Relaxed structures: Mg2ZnO3

In Mg2ZnO3, one Zn atom in 6 was replaced by Cu, Cd or Sb. All runs used one cell of 36 atoms, in which the atoms and the lattice relaxed.

Mg2ZnO3 (P-3m1), relaxed in r2SCAN:
{"group": "P-3m1", "cell": {"a": 3.471, "c": 12.755}, "sites": [["Mg", "2d", "1/3", "2/3", 0.418], ["Mg", "2d", "1/3", "2/3", 0.748], ["O", "2d", "1/3", "2/3", 0.2539], ["O", "2d", "1/3", "2/3", 0.5824], ["O", "2d", "1/3", "2/3", 0.914], ["Zn", "2d", "1/3", "2/3", 0.0848]]}

Cu substituting for Zn in Mg2ZnO3 (P-3m1), 1 in 6, spin-polarized, relaxed in r2SCAN:
{"group": "P31m", "cell": {"a": 6.032, "c": 12.653}, "sites": [["Cu", "1a", 0, 0, 0.9152], ["Mg", "1a", 0, 0, 0.2507], ["Mg", "1a", 0, 0, 0.5826], ["Mg", "2b", "1/3", "2/3", 0.251], ["Mg", "2b", "1/3", "2/3", 0.5828], ["Mg", "3c", 0, 0.3326, 0.4178], ["Mg", "3c", 0, 0.3353, 0.7504], ["O", "1a", 0, 0, 0.0766], ["O", "1a", 0, 0, 0.4175], ["O", "1a", 0, 0, 0.7545], ["O", "2b", "1/3", "2/3", 0.0871], ["O", "2b", "1/3", "2/3", 0.4176], ["O", "2b", "1/3", "2/3", 0.7454], ["O", "3c", 0, 0.3308, 0.5835], ["O", "3c", 0, 0.331, 0.2528], ["O", "3c", 0, 0.3414, 0.9144], ["Zn", "2b", "1/3", "2/3", 0.9156], ["Zn", "3c", 0, 0.3352, 0.0823]]}

Cu substituting for Zn in Mg2ZnO3 (P-3m1), 1 in 6, spin-polarized, relaxed in PBEsol:
{"group": "P31m", "cell": {"a": 6.04, "c": 12.669}, "sites": [["Cu", "1a", 0, 0, 0.0849], ["Mg", "1a", 0, 0, 0.4175], ["Mg", "1a", 0, 0, 0.7498], ["Mg", "2b", "1/3", "2/3", 0.417], ["Mg", "2b", "1/3", "2/3", 0.7496], ["Mg", "3c", 0, 0.6648, 0.2489], ["Mg", "3c", 0, 0.6674, 0.5823], ["O", "1a", 0, 0, 0.2451], ["O", "1a", 0, 0, 0.5826], ["O", "1a", 0, 0, 0.9241], ["O", "2b", "1/3", "2/3", 0.2542], ["O", "2b", "1/3", "2/3", 0.5825], ["O", "2b", "1/3", "2/3", 0.9133], ["O", "3c", 0, 0.6585, 0.0851], ["O", "3c", 0, 0.6691, 0.7476], ["O", "3c", 0, 0.6693, 0.4163], ["Zn", "2b", "1/3", "2/3", 0.0842], ["Zn", "3c", 0, 0.6649, 0.918]]}

Cd substituting for Zn in Mg2ZnO3 (P-3m1), 1 in 6, relaxed in r2SCAN:
{"group": "P31m", "cell": {"a": 6.045, "c": 12.895}, "sites": [["Cd", "1a", 0, 0, 0.9172], ["Mg", "1a", 0, 0, 0.2548], ["Mg", "1a", 0, 0, 0.5799], ["Mg", "2b", "1/3", "2/3", 0.2547], ["Mg", "2b", "1/3", "2/3", 0.5798], ["Mg", "3c", 0, 0.3334, 0.4182], ["Mg", "3c", 0, 0.3377, 0.744], ["O", "1a", 0, 0, 0.0932], ["O", "1a", 0, 0, 0.4173], ["O", "1a", 0, 0, 0.7407], ["O", "2b", "1/3", "2/3", 0.0904], ["O", "2b", "1/3", "2/3", 0.4174], ["O", "2b", "1/3", "2/3", 0.7412], ["O", "3c", 0, 0.3334, 0.58], ["O", "3c", 0, 0.3338, 0.2558], ["O", "3c", 0, 0.3602, 0.9129], ["Zn", "2b", "1/3", "2/3", 0.9144], ["Zn", "3c", 0, 0.3384, 0.0893]]}

Cd substituting for Zn in Mg2ZnO3 (P-3m1), 1 in 6, relaxed in PBEsol:
{"group": "P31m", "cell": {"a": 6.053, "c": 12.903}, "sites": [["Cd", "1a", 0, 0, 0.0828], ["Mg", "1a", 0, 0, 0.42], ["Mg", "1a", 0, 0, 0.7458], ["Mg", "2b", "1/3", "2/3", 0.4199], ["Mg", "2b", "1/3", "2/3", 0.746], ["Mg", "3c", 0, 0.6625, 0.2552], ["Mg", "3c", 0, 0.6665, 0.5819], ["O", "1a", 0, 0, 0.2589], ["O", "1a", 0, 0, 0.5828], ["O", "1a", 0, 0, 0.9074], ["O", "2b", "1/3", "2/3", 0.2582], ["O", "2b", "1/3", "2/3", 0.5828], ["O", "2b", "1/3", "2/3", 0.9103], ["O", "3c", 0, 0.6404, 0.0864], ["O", "3c", 0, 0.6662, 0.7447], ["O", "3c", 0, 0.6666, 0.4198], ["Zn", "2b", "1/3", "2/3", 0.0852], ["Zn", "3c", 0, 0.6618, 0.9112]]}

Sb substituting for Zn in Mg2ZnO3 (P-3m1), 1 in 6, spin-polarized, relaxed in r2SCAN:
{"group": "P31m", "cell": {"a": 5.98, "c": 13.658}, "sites": [["Mg", "1a", 0, 0, 0.2644], ["Mg", "1a", 0, 0, 0.5716], ["Mg", "2b", "1/3", "2/3", 0.267], ["Mg", "2b", "1/3", "2/3", 0.5759], ["Mg", "3c", 0, 0.3335, 0.4216], ["Mg", "3c", 0, 0.3526, 0.7352], ["O", "1a", 0, 0, 0.1148], ["O", "1a", 0, 0, 0.4169], ["O", "1a", 0, 0, 0.7526], ["O", "2b", "1/3", "2/3", 0.0853], ["O", "2b", "1/3", "2/3", 0.4203], ["O", "2b", "1/3", "2/3", 0.7219], ["O", "3c", 0, 0.326, 0.5746], ["O", "3c", 0, 0.3393, 0.2648], ["O", "3c", 0, 0.3625, 0.887], ["Sb", "1a", 0, 0, 0.9052], ["Zn", "2b", "1/3", "2/3", 0.9301], ["Zn", "3c", 0, 0.3317, 0.1079]]}

Sb substituting for Zn in Mg2ZnO3 (P-3m1), 1 in 6, spin-polarized, relaxed in PBEsol:
{"group": "P31m", "cell": {"a": 5.998, "c": 13.581}, "sites": [["Mg", "1a", 0, 0, 0.2628], ["Mg", "1a", 0, 0, 0.5732], ["Mg", "2b", "1/3", "2/3", 0.2649], ["Mg", "2b", "1/3", "2/3", 0.5763], ["Mg", "3c", 0, 0.3332, 0.4212], ["Mg", "3c", 0, 0.3518, 0.7362], ["O", "1a", 0, 0, 0.11], ["O", "1a", 0, 0, 0.4166], ["O", "1a", 0, 0, 0.7518], ["O", "2b", "1/3", "2/3", 0.0856], ["O", "2b", "1/3", "2/3", 0.4197], ["O", "2b", "1/3", "2/3", 0.724], ["O", "3c", 0, 0.3266, 0.5753], ["O", "3c", 0, 0.3382, 0.2633], ["O", "3c", 0, 0.363, 0.8897], ["Sb", "1a", 0, 0, 0.9076], ["Zn", "2b", "1/3", "2/3", 0.93], ["Zn", "3c", 0, 0.3327, 0.1067]]}
